Relaxed structures: Ru2RhPt

In Ru2RhPt, every Ru atom was replaced by Cu, Mo or Ir. Each began in the structure of Ru2RhPt, and the atoms and the lattice relaxed within its symmetry.

Ru2RhPt (P4mm), relaxed in PBEsol (our DFT code):
{"group": "P4mm", "cell": {"a": 2.683, "c": 7.66}, "sites": [["Pt", "1b", 0.5, 0.5, 0.2472], ["Rh", "1a", 0, 0, 0.5094], ["Ru", "1a", 0, 0, 0.9896], ["Ru", "1b", 0.5, 0.5, 0.7539]]}

Ru2RhPt (P4mm), relaxed in PBE (VASP):
{"group": "P4mm", "cell": {"a": 2.71, "c": 7.744}, "sites": [["Pt", "1b", 0.5, 0.5, 0.2468], ["Rh", "1a", 0, 0, 0.5101], ["Ru", "1a", 0, 0, 0.9884], ["Ru", "1b", 0.5, 0.5, 0.7547]]}

Cu2RhPt (P4mm), relaxed in r2SCAN (our DFT code):
{"group": "P4mm", "cell": {"a": 2.708, "c": 7.128}, "sites": [["Cu", "1a", 0, 0, 0.9842], ["Cu", "1b", 0.5, 0.5, 0.7609], ["Pt", "1b", 0.5, 0.5, 0.2405], ["Rh", "1a", 0, 0, 0.5144]]}

Cu2RhPt (P4mm), relaxed in PBE (SIESTA):
{"group": "P4mm", "cell": {"a": 2.742, "c": 7.173}, "sites": [["Cu", "1a", 0, 0, 0.9845], ["Cu", "1b", 0.5, 0.5, 0.7613], ["Pt", "1b", 0.5, 0.5, 0.2409], ["Rh", "1a", 0, 0, 0.5133]]}

Mo2RhPt (P4mm), relaxed in r2SCAN (our DFT code):
{"group": "P4mm", "cell": {"a": 2.727, "c": 8.084}, "sites": [["Mo", "1a", 0, 0, 0.0079], ["Mo", "1b", 0.5, 0.5, 0.7347], ["Pt", "1b", 0.5, 0.5, 0.2489], ["Rh", "1a", 0, 0, 0.5085]]}

Mo2RhPt (P4mm), relaxed in PBE (SIESTA):
{"group": "P4mm", "cell": {"a": 2.749, "c": 8.111}, "sites": [["Mo", "1a", 0, 0, 0.0072], ["Mo", "1b", 0.5, 0.5, 0.7359], ["Pt", "1b", 0.5, 0.5, 0.2483], ["Rh", "1a", 0, 0, 0.5086]]}

Ir2RhPt (P4mm), relaxed in PBE (VASP):
{"group": "P4mm", "cell": {"a": 2.743, "c": 7.794}, "sites": [["Ir", "1a", 0, 0, 0.9911], ["Ir", "1b", 0.5, 0.5, 0.7508], ["Pt", "1b", 0.5, 0.5, 0.2495], ["Rh", "1a", 0, 0, 0.5086]]}

Ir2RhPt (P4mm), relaxed in r2SCAN (our DFT code):
{"group": "P4mm", "cell": {"a": 2.723, "c": 7.744}, "sites": [["Ir", "1a", 0, 0, 0.9908], ["Ir", "1b", 0.5, 0.5, 0.7511], ["Pt", "1b", 0.5, 0.5, 0.2493], ["Rh", "1a", 0, 0, 0.5088]]}

Mo2RhPt (P4mm), held on the lattice of Ru2RhPt, relaxed in PBEsol (our DFT code):
{"group": "P4mm", "cell": {"a": 2.683, "c": 7.66}, "sites": [["Mo", "1a", 0, 0, 0.0065], ["Mo", "1b", 0.5, 0.5, 0.7363], ["Pt", "1b", 0.5, 0.5, 0.2502], ["Rh", "1a", 0, 0, 0.507]]}

Mo2RhPt (P4mm), held on the lattice of Ru2RhPt, relaxed in r2SCAN (our DFT code):
{"group": "P4mm", "cell": {"a": 2.695, "c": 7.707}, "sites": [["Mo", "1a", 0, 0, 0.0068], ["Mo", "1b", 0.5, 0.5, 0.7358], ["Pt", "1b", 0.5, 0.5, 0.2502], ["Rh", "1a", 0, 0, 0.5072]]}

Mo2RhPt (P4mm), held on the lattice of Ru2RhPt, relaxed in PBE (SIESTA):
{"group": "P4mm", "cell": {"a": 2.72, "c": 7.768}, "sites": [["Mo", "1a", 0, 0, 0.0063], ["Mo", "1b", 0.5, 0.5, 0.7368], ["Pt", "1b", 0.5, 0.5, 0.2497], ["Rh", "1a", 0, 0, 0.5072]]}
